Monoclinic MnTe5 from first principles

The starting structure is a calculated one from the Alexandria database (agm003198180).

How was it computed?
Structure relaxed by PBEsol in our DFT code. Relaxed separately: the hybrid HSE06 (our DFT code) and MS1 (VASP).

Computing times, on virtual CPUs of a shared AMD EPYC server
Method | k-points | One run
PBEsol (our DFT code) | 5×5×5 | 74 s on 2 CPUs
MS1 (VASP) | 5×5×5 | not given
r2SCAN (our DFT code) | 5×5×5 | 70 s on 2 CPUs
HSE06 (our DFT code) | 5×5×5 | 72 s on 16 CPUs
PBEsol+DMFT (w2dynamics) | 10×6×6 | not given
One run is the wall time to compute the 12-atom cell from scratch, at fixed geometry with those k-points, plus any analysis of its bands, orbitals and charges, which differs between methods. DMFT's k-points and times are for primitive cells, which can have fewer atoms, and one run covers its bands and all the iterations of its loop.

The relaxed crystal lies within 0.1 Å of the higher symmetry Cmmm. In a test of crystals so near a higher symmetry, about one in twenty had stopped over 1 meV per atom short of its minimum. PBEsol: This metal's shear constants change too much with the k-mesh or smearing to give. The formation energy's elemental references include antiferromagnetic fcc Mn. HSE06 tends to make a metal's bands too wide and its moments too large, so a GGA is often nearer to measurement. MS1 is a meta-GGA “made simple”, with one fitted parameter. The density of states is a broadened average over interpolated bands, and can be 20% or more from the value at the Fermi level itself. Bulk MnTe5 was computed with one antiparallel order, which can lower its symmetry. At its relaxed geometry under PBEsol, the parallel order ends about 25 meV per magnetic atom higher, and no other order was tried.

Where are the atoms?
The crystal is monoclinic (P2/m). Its 12-atom cell in fractional coordinates:
a, b, c = 7.274, 7.274, 7.448 Å; α, β, γ = 81.5°, 81.5°, 112.81°
Mn 0 0 0
Mn 0.5 0.5 0
Te 0.75 0.25 0
Te 0.8142 0.8142 0.7406
Te 0.6858 0.6858 0.2594
Te 0.5759 0.0759 0.6905
Te 0.4241 0.9241 0.3095
Te 0.25 0.75 0
Te 0.3142 0.3142 0.7406
Te 0.1858 0.1858 0.2594
Te 0.0759 0.5759 0.6905
Te 0.9241 0.4241 0.3095

What does the calculation predict?
Property | Method and value
Formation energy (eV/atom) | PBEsol gives 0.007, HSE06 gives −0.149, MS1 gives −0.130
Volume per atom (Å³) | PBEsol gives 29.17, HSE06 gives 31.26, MS1 gives 31.14
Bulk modulus (GPa) | PBEsol gives 31
Density of states within 0.4 eV of E_F (states/eV per atom) | PBEsol gives 0.44, HSE06 gives 0.27, MS1 gives 0.29

It has no band gap in PBEsol, and the states at the Fermi level are mainly Te p and Mn d. It has none in HSE06 either. OFR2 in the program VASP has no result, as it failed a test of convergence. The machine-learned potential SevenNet-l3i5 has no result, as it relaxes the parent to another structure. Dynamical mean-field theory (PBEsol+DMFT in w2dynamics; U = 6 eV and J = 0.76 eV on Mn d; a static U of 2 eV on Te p) describes the paramagnet at 600 K. Such results depend on U and J, and some true Mott insulators stay metals. The paramagnet is a bad metal, in which d electrons of Mn scatter too strongly to form quasiparticles, so it has no mass enhancement. It has unscreened d moments of up to 3.8 μB.